Relaxed structures: GaAl3P4

In GaAl3P4, every Al atom was replaced by B or In. Each began in the structure of GaAl3P4, and the atoms and the lattice relaxed within its symmetry.

GaAl3P4 (Cm), relaxed in r2SCAN (VASP):
{"group": "Cm", "cell": {"a": 12.823, "b": 3.867, "c": 6.695, "beta": 100.05}, "sites": [["Al", "2a", 0.2502, 0.5, 0.2498], ["Al", "2a", 0.4998, 0.5, 0.9997], ["Al", "2a", 0.4999, 0, 0.5002], ["Ga", "2a", 0.25, 0, 0.7501], ["P", "2a", 0.1874, 0, 0.0628], ["P", "2a", 0.1874, 0.5, 0.5622], ["P", "2a", 0.4375, 0, 0.8125], ["P", "2a", 0.4377, 0.5, 0.3126]]}

GaAl3P4 (Cm), relaxed in PBEsol (Quantum ESPRESSO):
{"group": "Cm", "cell": {"a": 12.807, "b": 3.863, "c": 6.687, "beta": 100.05}, "sites": [["Al", "2a", 0.2502, 0.5, 0.2498], ["Al", "2a", 0.4998, 0.5, 0.9997], ["Al", "2a", 0.5, 0, 0.5005], ["Ga", "2a", 0.25, 0, 0.7498], ["P", "2a", 0.1875, 0, 0.0622], ["P", "2a", 0.1875, 0.5, 0.5627], ["P", "2a", 0.4372, 0, 0.8126], ["P", "2a", 0.4378, 0.5, 0.3128]]}

GaB3P4 (Cm), relaxed in PBEsol (Quantum ESPRESSO):
{"group": "Cm", "cell": {"a": 11.138, "b": 3.334, "c": 5.867, "beta": 99.54}, "sites": [["B", "2a", 0.0044, 0.5, 0.5106], ["B", "2a", 0.2515, 0, 0.7498], ["B", "2a", 0.4944, 0.5, 0.9882], ["Ga", "2a", 0.2479, 0.5, 0.2478], ["P", "2a", 0.0404, 0.5, 0.1797], ["P", "2a", 0.0692, 0, 0.6887], ["P", "2a", 0.3156, 0.5, 0.9085], ["P", "2a", 0.3265, 0, 0.4767]]}
